Relaxed structures: Mg14CuAl

One point defect at a time was put into Mg14CuAl: Mg vacancy (next to 2 Cu and 10 Mg); Al-on-Mg antisite (next to 1 Al, 1 Cu and 10 Mg); Cu interstitial. The perfect cell has 48 atoms. Its lattice was held, and the atoms relaxed.

A neutral Mg vacancy (next to 2 Cu and 10 Mg) in Mg14CuAl (P-6m2), 48-atom cell, relaxed in r2SCAN:
{"group": "Amm2", "cell": {"a": 9.921, "b": 18.756, "c": 10.829}, "sites": [["Al", "2b", 0.5, 0, 0.6666], ["Al", "4e", 0.5, 0.1662, 0.1681], ["Cu", "2a", 0, 0, 0.6642], ["Cu", "4d", 0, 0.1817, 0.1761], ["Mg", "2b", 0.5, 0, 0.1658], ["Mg", "4c", 0.2524, 0, 0.8312], ["Mg", "4c", 0.2533, 0, 0.3331], ["Mg", "4d", 0, 0.0802, 0.898], ["Mg", "4d", 0, 0.0836, 0.3912], ["Mg", "4d", 0, 0.167, 0.6626], ["Mg", "4d", 0, 0.2454, 0.92], ["Mg", "4e", 0.5, 0.0834, 0.4185], ["Mg", "4e", 0.5, 0.0844, 0.9256], ["Mg", "4e", 0.5, 0.1644, 0.6685], ["Mg", "4e", 0.5, 0.2499, 0.9175], ["Mg", "8f", 0.2209, 0.0843, 0.0926], ["Mg", "8f", 0.2409, 0.0805, 0.5841], ["Mg", "8f", 0.2473, 0.1687, 0.3306], ["Mg", "8f", 0.2487, 0.2477, 0.0869], ["Mg", "8f", 0.2519, 0.1656, 0.8344]]}

A neutral Mg vacancy (next to 2 Cu and 10 Mg) in Mg14CuAl (P-6m2), 48-atom cell, relaxed in PBEsol:
{"group": "Amm2", "cell": {"a": 9.934, "b": 18.715, "c": 10.805}, "sites": [["Al", "2b", 0.5, 0, 0.9998], ["Al", "4e", 0.5, 0.1663, 0.4977], ["Cu", "2a", 0, 0, 0.0013], ["Cu", "4d", 0, 0.183, 0.4905], ["Mg", "2b", 0.5, 0, 0.5007], ["Mg", "4c", 0.2534, 0, 0.8348], ["Mg", "4c", 0.2551, 0, 0.3327], ["Mg", "4d", 0, 0.0799, 0.772], ["Mg", "4d", 0, 0.0835, 0.2837], ["Mg", "4d", 0, 0.1672, 0.0052], ["Mg", "4d", 0, 0.2451, 0.7471], ["Mg", "4e", 0.5, 0.0837, 0.2472], ["Mg", "4e", 0.5, 0.0843, 0.7393], ["Mg", "4e", 0.5, 0.1641, 0.9979], ["Mg", "4e", 0.5, 0.2497, 0.7482], ["Mg", "8f", 0.2143, 0.0842, 0.5723], ["Mg", "8f", 0.2392, 0.0803, 0.0827], ["Mg", "8f", 0.2482, 0.1691, 0.3356], ["Mg", "8f", 0.2487, 0.2475, 0.5795], ["Mg", "8f", 0.2527, 0.1653, 0.8318]]}

A neutral Al-on-Mg antisite (next to 1 Al, 1 Cu and 10 Mg) in Mg14CuAl (P-6m2), 48-atom cell, relaxed in r2SCAN:
48
Lattice="0 0 9.9205 0 10.8289 0 -9.3781 -5.4144 0" pbc="T T T"
Mg -7.853 -4.462 0.022
Mg -6.315 -1.797 0.022
Cu -3.154 -1.775 0.011
Mg -1.595 0.833 -0.001
Mg -4.697 0.855 0.004
Mg -7.771 0.964 -0.001
Mg -9.341 3.64 0.004
Cu -6.292 3.619 0.011
Mg -3.119 3.617 0.01
Mg -1.566 6.307 0.01
Cu -9.254 -1.877 0.108
Al -7.858 -2.682 2.421
Mg -4.677 -2.698 2.418
Mg -9.341 -0.083 2.419
Mg -3.144 -0.056 2.444
Mg -4.74 2.734 2.42
Mg -1.473 2.717 2.419
Mg -7.775 2.751 2.444
Mg -6.254 5.4 2.418
Mg -1.612 8.152 2.42
Mg -9.375 -5.376 2.499
Mg -6.283 -0.022 2.499
Mg -3.114 5.407 2.499
Mg -7.811 -4.484 4.925
Al -9.358 -1.816 4.934
Mg -6.275 -1.822 4.925
Al -3.141 -1.814 4.948
Al -6.252 3.627 4.948
Mg -7.825 0.922 4.96
Mg -4.703 0.907 4.95
Mg -1.585 0.901 4.96
Mg -3.114 3.595 4.952
Mg -4.676 6.309 4.963
Mg -1.544 6.314 4.952
Mg -0.011 9.034 4.95
Mg -6.257 -0.001 7.412
Mg -0.002 0.004 7.412
Mg -3.113 5.407 7.422
Mg -7.85 -2.687 7.464
Mg -4.651 -2.679 7.5
Mg -9.368 -0.052 7.51
Mg -3.137 -0.049 7.473
Mg -7.779 2.741 7.473
Mg -4.738 2.732 7.504
Mg -1.512 2.724 7.51
Mg -6.257 5.367 7.5
Mg -1.609 8.151 7.504
Mg -4.658 6.299 9.916

A neutral Al-on-Mg antisite (next to 1 Al, 1 Cu and 10 Mg) in Mg14CuAl (P-6m2), 48-atom cell, relaxed in PBEsol:
48
Lattice="0 0 9.9335 0 10.805 0 -9.3574 -5.4025 0" pbc="T T T"
Mg -7.838 -4.455 0.022
Mg -6.299 -1.79 0.022
Cu -3.144 -1.77 0.012
Mg -1.588 0.83 0
Mg -4.686 0.85 0.004
Mg -7.751 0.96 0
Mg -9.318 3.633 0.004
Cu -6.277 3.608 0.012
Mg -3.115 3.611 0.009
Mg -1.566 6.295 0.009
Cu -9.226 -1.877 0.117
Al -7.844 -2.675 2.423
Mg -4.665 -2.691 2.418
Mg -9.322 -0.08 2.418
Mg -3.138 -0.057 2.445
Mg -7.757 2.746 2.445
Mg -4.731 2.729 2.418
Mg -1.473 2.711 2.418
Mg -6.24 5.385 2.418
Mg -1.61 8.136 2.418
Mg -9.355 -5.365 2.507
Mg -6.269 -0.021 2.507
Mg -3.106 5.395 2.506
Mg -7.792 -4.475 4.932
Al -9.34 -1.811 4.939
Mg -6.259 -1.819 4.932
Al -3.134 -1.809 4.952
Mg -7.809 0.92 4.964
Mg -4.69 0.907 4.955
Mg -1.583 0.9 4.964
Al -6.238 3.619 4.952
Mg -3.11 3.586 4.958
Mg -4.669 6.297 4.969
Mg -1.542 6.302 4.958
Mg -0.011 9.011 4.955
Mg -6.243 -0.001 7.417
Mg -0.001 0.004 7.417
Mg -3.107 5.395 7.428
Mg -7.833 -2.681 7.477
Mg -4.639 -2.673 7.515
Mg -9.348 -0.052 7.522
Mg -3.13 -0.05 7.485
Mg -7.76 2.736 7.485
Mg -4.729 2.727 7.519
Mg -1.51 2.719 7.522
Mg -6.243 5.354 7.515
Mg -1.607 8.135 7.519
Mg -4.647 6.285 9.93

A neutral Cu interstitial in Mg14CuAl (P-6m2), 48-atom cell, relaxed in r2SCAN:
49
Lattice="0 0 9.9205 0 10.8289 0 -9.3781 -5.4144 0" pbc="T T T"
Cu -8.8 -2.181 0
Mg -6.159 -1.825 0
Cu -3.143 -1.641 0
Mg -4.713 0.789 0
Mg -7.81 0.886 0
Mg -1.531 0.947 0
Cu -6.426 3.568 0
Mg -3.719 3.551 0
Mg -9.324 3.693 0
Cu -1.393 4.397 0
Mg -7.733 6.22 0
Mg -4.722 6.348 0
Mg -1.79 6.84 0
Mg -1.506 2.754 2.345
Mg -0.006 5.34 2.33
Mg -3.091 -0.027 2.427
Mg -7.78 2.7 2.428
Mg -6.166 5.284 2.433
Mg -3.04 5.366 2.396
Mg -4.537 8.123 2.43
Mg -9.326 -5.377 2.501
Mg -7.748 -2.749 2.46
Mg -6.258 -0.061 2.501
Mg -4.755 2.625 2.545
Mg -1.529 8.214 2.545
Mg -6.182 -1.863 4.96
Al -9.334 -1.828 4.96
Mg -4.667 0.828 4.96
Mg -7.82 0.85 4.96
Mg -1.519 0.936 4.96
Mg -9.307 3.629 4.96
Al -6.247 3.556 4.96
Mg -3.077 3.593 4.96
Mg -7.727 6.283 4.96
Mg -4.605 6.276 4.96
Mg -1.517 6.276 4.96
Al -3.077 9.046 4.96
Mg -9.326 -5.377 7.419
Mg -6.258 -0.061 7.419
Mg -4.755 2.625 7.375
Mg -1.529 8.214 7.375
Mg -7.748 -2.749 7.46
Mg -3.091 -0.027 7.494
Mg -7.78 2.7 7.493
Mg -6.166 5.284 7.487
Mg -3.04 5.366 7.525
Mg -4.537 8.123 7.491
Mg -1.506 2.754 7.576
Mg -0.006 5.34 7.591

A neutral Cu interstitial in Mg14CuAl (P-6m2), 48-atom cell, relaxed in PBEsol:
49
Lattice="0 0 9.9335 0 10.805 0 -9.3574 -5.4025 0" pbc="T T T"
Cu -8.776 -2.161 0
Mg -6.149 -1.802 0
Cu -3.147 -1.664 0
Mg -4.668 0.766 0
Mg -7.737 0.933 0
Mg -1.511 0.997 0
Cu -6.484 3.594 0
Mg -3.803 3.572 0
Mg -9.333 3.701 0
Cu -1.442 4.333 0
Mg -7.714 6.212 0
Mg -4.692 6.39 0
Mg -1.756 6.803 0
Mg -9.354 -0.088 2.293
Mg -3.067 -0.036 2.423
Mg -7.769 2.699 2.435
Mg -1.507 2.75 2.36
Mg -6.144 5.269 2.423
Mg -3.032 5.35 2.397
Mg -4.53 8.113 2.444
Mg -9.303 -5.366 2.51
Mg -7.732 -2.744 2.463
Mg -6.241 -0.059 2.51
Mg -4.743 2.607 2.563
Mg -1.526 8.178 2.552
Mg -6.172 -1.862 4.967
Al -9.308 -1.825 4.967
Mg -7.803 0.846 4.967
Mg -4.646 0.812 4.967
Mg -1.513 0.933 4.967
Al -6.235 3.55 4.967
Mg -9.289 3.616 4.967
Mg -3.07 3.583 4.967
Mg -1.502 6.243 4.967
Mg -7.702 6.264 4.967
Mg -4.591 6.258 4.967
Al -3.067 9.019 4.967
Mg -9.303 -5.366 7.424
Mg -6.241 -0.059 7.423
Mg -4.743 2.607 7.37
Mg -1.526 8.178 7.382
Mg -7.732 -2.744 7.47
Mg -3.067 -0.036 7.51
Mg -7.769 2.699 7.499
Mg -6.144 5.269 7.511
Mg -3.032 5.35 7.536
Mg -4.53 8.113 7.49
Mg -9.354 -0.088 7.641
Mg -1.507 2.75 7.574
